Zr3TaS8 (P2/m)

This crystal was built from Zr3TaSe8 (P2/m; itself made from ZrSe2 by substitution) by replacing Se by S.

Method
Structure relaxed by r2SCAN+D3(BJ) in the program VASP. Relaxed separately: PBE+D3(BJ) (GPAW).

Computing times, on virtual CPUs of a shared server
Method | k-points | One run
r2SCAN+D3(BJ) (VASP) | 5×8×3 | not given
r2SCAN+D3(BJ) (GPAW) | 5×8×3 | 4 min on 8 CPUs
PBE+D3(BJ) (GPAW) | 5×8×3 | 2 min on 8 CPUs
SCAN (VASP) | 5×8×3 | not given
One run is the wall time to compute the 12-atom cell from scratch, at fixed geometry with those k-points, plus any analysis of its bands, orbitals and charges, which differs between methods.

The density of states is a broadened average over interpolated bands, and can be 20% or more from the value at the Fermi level itself. The orbitals' densities at the program's own Fermi level add up to more than the r2SCAN+D3(BJ) density of states. Two such values in three are over 10% too low, and some by half. The formation energy's elemental references include the S8 molecule. A review of the runs doubts the density of states, as the average over energy may be far from the value at the Fermi level itself, and can even change the other way. A review of the runs doubts the density of states from r2SCAN+D3(BJ) (VASP), as the average over energy may be centred away from the program's own Fermi level.

Structure
Monoclinic, P2/m (No. 10), with a = 5.855 Å, b = 3.579 Å, c = 12.441 Å, β = 90.0°
S 2n (0.252, 1/2, 0.0856), 2m (0.749, 0, 0.1697), 2m (0.253, 0, 0.3421), 2n (0.247, 1/2, 0.5759)
Zr 1a (0, 0, 0), 2n (0.001, 1/2, 0.2529)
Ta 1c (0, 0, 1/2)

Properties
Property | Method and value
Formation energy (eV/atom) | r2SCAN+D3(BJ) gives −1.686, PBE+D3(BJ) gives −1.541
Volume per atom (Å³) | r2SCAN+D3(BJ) gives 21.72, PBE+D3(BJ) gives 20.72
Density of states within 0.4 eV of E_F (states/eV per atom) | r2SCAN+D3(BJ) gives 0.27, PBE+D3(BJ) gives 0.26

It has no band gap in r2SCAN+D3(BJ), and the states at the Fermi level are mainly Ta d and Zr d. The tight-binding model GFN1-xTB disagrees on the density of states within 0.4 eV of E_F, giving 0.42 states/eV per atom.